Crystal record: In2Al5As6Sb (R3m)

The starting structure is that of AlAs (F-43m), with 2/7 of the Al replaced by In and 1/7 of the As replaced by Sb in one ordered arrangement.

Structure relaxed by r2SCAN in our DFT code. Relaxed separately: PBEsol (our DFT code) and the machine-learned potential SevenNet-0+D3(BJ).

Computing times, on virtual CPUs of a shared AMD EPYC server
Method | k-points | One run
r2SCAN (our DFT code) | 7×7×7 | 2.2 min on 2 CPUs
r2SCAN (VASP) | 7×7×7 | not given
PBEsol (our DFT code) | 7×7×7 | 2.9 min on 2 CPUs
r2SCAN+D3(BJ) (our DFT code) | 7×7×7 | 2 min on 1 CPU
SCAN+rVV10 (VASP) | 7×7×7 | not given
HSE06 (our DFT code) | 3×3×3 | 91 s on 2 CPUs
HISS (our DFT code) | 3×3×3 | 97 s on 2 CPUs
SevenNet-0+D3(BJ) | n/a | under 1 s on 1 CPU
One run is the wall time to compute the 14-atom cell from scratch, at fixed geometry with those k-points, plus any analysis of its bands, orbitals and charges, which differs between methods. Semilocal runs correct the energies, forces and stresses of HSE06 (our DFT code) and HISS (our DFT code) for a coarse k-mesh, and a single run's time leaves them out.

The hardness isn't simulated, but is estimated as 0.151 times the shear modulus, by Teter's empirical rule. In tests on known covalent crystals, that was typically within 20% of the measured hardness, and at times 50% off. It leaves out the hardening of real samples by alloying, dopants and other defects.

The crystal is trigonal (R3m). Its primitive cell in extended XYZ format, in Å:
14
Lattice="2.0691 3.5838 0 4.1382 0 0 0 2.3892 -23.8162" pbc="T T T"
Al 2.069 3.584 -0.01
Al 4.138 2.389 -3.244
Al 2.069 3.584 -10.083
Al 4.138 4.778 -17.363
Al 2.069 3.584 -20.594
As 4.138 2.389 -0.78
As 2.069 1.195 -4.001
As 2.069 3.584 -7.636
As 4.138 2.389 -10.829
As 2.069 3.584 -18.129
As 4.138 2.389 -21.363
In 2.069 1.195 -6.642
In 4.138 2.389 -13.456
Sb 4.138 4.778 -14.722

At 0 K, PBEsol finds no imaginary vibration at the zone centre, though SevenNet-0+D3(BJ) finds a vibration that is very soft or unstable.

Formation energy (eV/atom): r2SCAN gives −0.474, PBEsol gives −0.292, SevenNet-0+D3(BJ) gives −0.300
Bulk modulus (GPa): PBEsol gives 61, SevenNet-0+D3(BJ) gives 62
Vickers hardness estimate (GPa): PBEsol gives 4.6, SevenNet-0+D3(BJ) gives 3.5
Shear modulus (GPa): PBEsol gives 31, SevenNet-0+D3(BJ) gives 23

The tight-binding model GFN1-xTB has no result, as it failed a test of convergence.